TiMnCo2 (P4/mmm)

This crystal was derived from TiCo (Pm-3m) by replacing 50% of the Ti by Mn in an ordered pattern.

How was it computed?
The geometry is from PBEsol (VASP, 500 eV cutoff) under symmetry constraints. Values from the machine-learned potential MACE-MPA-0 and LDA (GPAW) follow a separate relaxation.

Computing times, on virtual CPUs of a shared Intel Xeon server
Method | k-points | One run
PBEsol (VASP) | 9×9×12 | not given
LDA (GPAW) | 9×9×12 | 3.7 min on 4 CPUs
MS0 (VASP) | 9×9×12 | not given
r2SCAN (GPAW) | 9×9×12 | 6.2 min on 8 CPUs
RPA@PBEsol (VASP) | n/a | not given
MACE-MPA-0 | n/a | under 1 s on 1 CPU
PBEsol+DMFT (w2dynamics) | 20×16×16 | not given
One run is the wall time to compute the 4-atom cell from scratch, at fixed geometry with those k-points, plus any analysis of its bands, orbitals and charges, which differs between methods. The RPA's time for a cell covers about twenty starts of its program, on the primitive cell and several k-meshes, which count as one run. DMFT's k-points and times are for primitive cells, which can have fewer atoms, and one run covers its bands and all the iterations of its loop.

The formation energy's elemental references include antiferromagnetic fcc Mn. The anisotropy is the energy with the spins across an axis, as a mean over such directions, less that with them along it. Here that axis is the crystal's main axis of symmetry. It is the spin-orbit part alone, with no dipolar or shape energy, for a perfectly ordered crystal at 0 K, from the magnetic force theorem on a finer k-mesh than the one listed (in the first method, 16×16×21). In tests on 17 metals, PBEsol gave the measured sign for 16, but came within a factor of two for only 10. The spins were started parallel, and another order may lie lower.

Where are the atoms?
data_TiMnCo2
_symmetry_space_group_name_H-M 'P4/mmm'
_symmetry_Int_Tables_number 123
_cell_length_a 3.972
_cell_length_b 3.972
_cell_length_c 3.008
_cell_angle_alpha 90
_cell_angle_beta 90
_cell_angle_gamma 90
loop_
_atom_site_label
_atom_site_fract_x
_atom_site_fract_y
_atom_site_fract_z
Mn1 0 0 0
Ti1 0.5 0.5 0
Co1 0 0.5 0.5

What does the calculation predict?
Method | Formation energy (eV/atom) | Spin moment per atom (μB) | Volume per atom (Å³) | Magnetocrystalline anisotropy (positive for an easy axis), in meV/atom
PBEsol | −0.273 | 1.20 | 11.86 | 0.004
MACE-MPA-0 | −0.257 | n/a | 12.44 | n/a
LDA | −0.233 | 1.05 | 11.39 | −0.002

It has no band gap in PBEsol, and the states at the Fermi level are mainly Co d and Mn d. Dynamical mean-field theory (PBEsol+DMFT in w2dynamics; U = 7.3 eV and J = 0.88 eV on Co d; U = 6 eV and J = 0.76 eV on Mn d; U = 3.7 eV and J = 0.57 eV on Ti d) describes the paramagnet at 600 K. Such results depend on U and J. The paramagnet is a bad metal, in which d electrons of Mn scatter too strongly to form quasiparticles, so it has no mass enhancement. It has unscreened d moments of up to 3.3 μB.

What is known of its stability?
At 0 K, PBEsol finds no imaginary vibration at the zone centre. The RPA's numerical error is about 5 meV per atom in a crystal with a clear gap and 15 in one without (40 in a magnetic metal), or at times three times that, so it doesn't resolve smaller differences. Its formation energies count from magnetic elements whose own energies can be 0.1 to 0.2 eV per atom off. In RPA@PBEsol (VASP), at the PBEsol geometry and so with some strain energy, this crystal's formation energy from the elements is −0.250 eV/atom.